Relaxed structures: InSb2Te4

Sheets with different numbers of (0001) layers were taken from layered InSb2Te4, stacked as in the bulk. Indices refer to the conventional cell of the ordered crystal (R-3m). Each sheet stands free in vacuum, and its atoms and in-plane lattice relaxed.

InSb2Te4 (R-3m), relaxed in rev-vdW-DF2 (VASP):
{"group": "R-3m", "cell": {"a": 4.347, "c": 40.788}, "sites": [["In", "3a", 0, 0, 0], ["Sb", "6c", 0, 0, 0.4269], ["Te", "6c", 0, 0, 0.1357], ["Te", "6c", 0, 0, 0.2882]]}

InSb2Te4 (R-3m), relaxed in LDA (SIESTA):
{"group": "R-3m", "cell": {"a": 4.318, "c": 39.817}, "sites": [["In", "3a", 0, 0, 0], ["Sb", "6c", 0, 0, 0.427], ["Te", "6c", 0, 0, 0.1365], ["Te", "6c", 0, 0, 0.2887]]}

A sheet of InSb2Te4 (R-3m), 1 layer, relaxed in r2SCAN+D3(BJ) (VASP):
7
Lattice="4.2872 0 0 -2.1436 3.7129 0 0 0 24.0673" pbc="T T F"
Te 0 0 6.532
Sb 0 2.475 8.216
Te 2.144 1.238 10.216
In 0 0 12.034
Te 0 2.475 13.851
Sb 2.144 1.238 15.852
Te 0 0 17.535

A sheet of InSb2Te4 (R-3m), 1 layer, relaxed in rev-vdW-DF2 (VASP):
7
Lattice="4.3181 0 0 -2.1591 3.7396 0 0 0 24.0673" pbc="T T F"
Te 0 0 6.496
Sb 0 2.493 8.188
Te 2.159 1.247 10.189
In 0 0 12.034
Te 0 2.493 13.878
Sb 2.159 1.247 15.879
Te 0 0 17.571

A sheet of InSb2Te4 (R-3m), 1 layer, relaxed in LDA (SIESTA):
7
Lattice="4.2782 0 0 -2.1391 3.705 0 0 0 24.0673" pbc="T T F"
Te 0 0 6.583
Sb 0 2.47 8.267
Te 2.139 1.235 10.245
In 0 0 12.034
Te 0 2.47 13.822
Sb 2.139 1.235 15.8
Te 0 0 17.485

A sheet of InSb2Te4 (R-3m), 2 layers, relaxed in r2SCAN+D3(BJ) (VASP):
14
Lattice="4.2966 0 0 -2.1483 3.721 0 0 0 37.6642" pbc="T T F"
Te 0 0 6.495
Sb 0 2.481 8.175
Te 2.148 1.24 10.165
In 0 0 11.984
Te 0 2.481 13.792
Sb 2.148 1.24 15.775
Te 0 0 17.48
Te 0 2.481 20.184
Sb 2.148 1.24 21.889
Te 0 0 23.873
In 0 2.481 25.68
Te 2.148 1.24 27.5
Sb 0 0 29.49
Te 0 2.481 31.169

A sheet of InSb2Te4 (R-3m), 2 layers, relaxed in rev-vdW-DF2 (VASP):
14
Lattice="4.3291 0 0 -2.1645 3.7491 0 0 0 37.6642" pbc="T T F"
Te 0 0 6.481
Sb 0 2.499 8.17
Te 2.165 1.25 10.161
In 0 0 12.012
Te 0 2.499 13.856
Sb 2.165 1.25 15.84
Te 0 0 17.573
Te 0 2.499 20.092
Sb 2.165 1.25 21.824
Te 0 0 23.808
In 0 2.499 25.653
Te 2.165 1.25 27.503
Sb 0 0 29.494
Te 0 2.499 31.183

A sheet of InSb2Te4 (R-3m), 2 layers, relaxed in LDA (SIESTA):
14
Lattice="4.2957 0 0 -2.1478 3.7202 0 0 0 37.6642" pbc="T T F"
Te 0 0 6.731
Sb 0 2.48 8.405
Te 2.148 1.24 10.376
In 0 0 12.164
Te 0 2.48 13.948
Sb 2.148 1.24 15.908
Te 0 0 17.629
Te 0 2.48 20.035
Sb 2.148 1.24 21.756
Te 0 0 23.717
In 0 2.48 25.5
Te 2.148 1.24 27.288
Sb 0 0 29.259
Te 0 2.48 30.933
